Relaxed structures: Fe3Ni

Films of Fe3Ni with (010) faces were cut to different thicknesses. Each has the bulk's composition, and bare surfaces. Indices refer to the conventional cell of the ordered crystal (Cmmm). On the cubic axes of the simpler crystal in which Fe and Ni aren't told apart, (010) is of the type {110}. The in-plane lattice was held at the bulk's, and all atoms relaxed.

The (010) surface of Fe3Ni (Cmmm), 3.9 Å film, spin-polarized, relaxed in PBEsol (Quantum ESPRESSO):
8
Lattice="7.8165 0 0 0 2.8748 0 0 0 14.9463" pbc="T T F"
Fe 1.952 0 6.519
Fe 5.865 0 6.519
Fe 3.908 1.437 6.516
Ni 0 1.437 6.558
Ni 0 0 8.388
Fe 3.908 0 8.43
Fe 1.952 1.437 8.427
Fe 5.865 1.437 8.427
